Crystal record: MgGe2I6 (C2/m)

The starting structure is a calculated one from the Alexandria database (agm005715708).

The geometry is from r2SCAN+rVV10 (our DFT code, 500 eV cutoff) under symmetry constraints. Single-point runs followed with the hybrid HSE06 (VASP). Values from rVV10 (our DFT code) follow a separate relaxation.

Computing times, on virtual CPUs of a shared AMD EPYC server
Method | k-points | One run
r2SCAN+rVV10 (our DFT code) | 6×3×6 | 48 s on 2 CPUs
r2SCAN+rVV10 (VASP) | 6×3×6 | not given
rVV10 (our DFT code) | 6×3×6 | 61 s on 1 CPU
MS0 (VASP) | 6×3×6 | not given
rSCAN (VASP) | 6×3×6 | not given
HSE06 (VASP) | 4×2×4 | not given
One run is the wall time to compute the 9-atom cell from scratch, at fixed geometry with those k-points, plus any analysis of its bands, orbitals and charges, which differs between methods. Semilocal runs correct the energies, forces and stresses of HSE06 (VASP) for a coarse k-mesh, and a single run's time leaves them out.

Spin-orbit coupling is left out of the properties listed below, though the crystal holds I. The formation energy's elemental references include the I2 molecule. The HSE06 k-mesh is coarse, which can put its gap about 0.05 eV off.

data_MgGe2I6
_symmetry_space_group_name_H-M 'C2/m'
_symmetry_Int_Tables_number 12
_cell_length_a 18.398
_cell_length_b 4.199
_cell_length_c 8.467
_cell_angle_alpha 90
_cell_angle_beta 103.63
_cell_angle_gamma 90
loop_
_atom_site_label
_atom_site_fract_x
_atom_site_fract_y
_atom_site_fract_z
Mg1 0 0 0
Ge1 0.333 0 0.6657
I1 0.1637 0 0.08
I2 0.1653 0 0.5857
I3 0.4996 0 0.2418

Mg has 6 I at 2.93 Å; Ge has 6 I at 2.99 to 3.00 Å.

Property | Method and value
Band gap (eV) | r2SCAN+rVV10 gives 2.50, HSE06 gives 2.92, rVV10 gives 2.20
Formation energy (eV/atom) | r2SCAN+rVV10 gives −0.882, rVV10 gives −0.947
Volume per atom (Å³) | r2SCAN+rVV10 gives 35.31, rVV10 gives 36.11
Bulk modulus (GPa) | rVV10 gives 19
Harmonic-mean electron mass (m_e) | r2SCAN+rVV10 gives 0.483, rVV10 gives 0.403

In r2SCAN+rVV10 the gap is indirect; the valence edge is mainly I p and Ge s; the conduction edge is mainly Ge p.

At 0 K, rVV10 finds no imaginary vibration at the zone centre.